BaAu2InSn (P4/nmm)

The starting structure is a calculated one from the Open Quantum Materials Database.

Structure relaxed by r2SCAN in our DFT code. Also run on that structure: the hybrid HSE06 (our DFT code). Relaxed separately: PBEsol (our DFT code) and the machine-learned potential PET-MAD-S 1.6.

Computing times, on virtual CPUs of a shared AMD EPYC server
Method | k-points | One run
r2SCAN (our DFT code) | 7×7×3 | 59 s on 1 CPU
r2SCAN (VASP) | 7×7×3 | not given
PBEsol (our DFT code) | 7×7×3 | 40 s on 1 CPU
TASK (VASP) | 7×7×3 | not given
r2SCAN+SOC (our DFT code) | 7×7×3 | 1.8 min on 2 CPUs
HSE06 (our DFT code) | 7×7×3 | 63 s on 8 CPUs
PET-MAD-S 1.6 | n/a | under 1 s on 1 CPU
One run is the wall time to compute the 10-atom cell from scratch, at fixed geometry with those k-points, plus any analysis of its bands, orbitals and charges, which differs between methods.

HSE06 tends to make a metal's bands too wide and its moments too large, so a GGA is often nearer to measurement. The density of states is a broadened average over interpolated bands, and can be 20% or more from the value at the Fermi level itself.

The crystal is tetragonal (P4/nmm). Its primitive cell in JSON:
{"lattice_angstrom": [[0.0, -4.9795, 0.0], [4.9795, 0.0, 0.0], [0.0, 0.0, 10.7211]], "species": ["In", "In", "Sn", "Sn", "Ba", "Ba", "Au", "Au", "Au", "Au"], "fractional": [[0.0, 0.5, 0.8853], [0.5, 0.0, 0.1147], [0.0, 0.0, 0.5], [0.5, 0.5, 0.5], [0.0, 0.5, 0.2473], [0.5, 0.0, 0.7527], [0.0, 0.0, 0.0], [0.5, 0.5, 0.0], [0.0, 0.5, 0.628], [0.5, 0.0, 0.372]]}

Formation energy (eV/atom): r2SCAN gives −0.633, PBEsol gives −0.586, PET-MAD-S 1.6 gives −0.648
Volume per atom (Å³): r2SCAN gives 26.58, PBEsol gives 25.76, PET-MAD-S 1.6 gives 26.40
Density of states at E_F (states/eV per atom): r2SCAN gives 0.50, HSE06 gives 0.43, PBEsol gives 0.57
Highest phonon at Γ (cm⁻¹): PBEsol gives 152, PET-MAD-S 1.6 gives 144

It has no band gap in r2SCAN. It has none in HSE06 either.

At 0 K, PBEsol finds it unstable, with imaginary vibration at the zone centre (down to 29i cm⁻¹).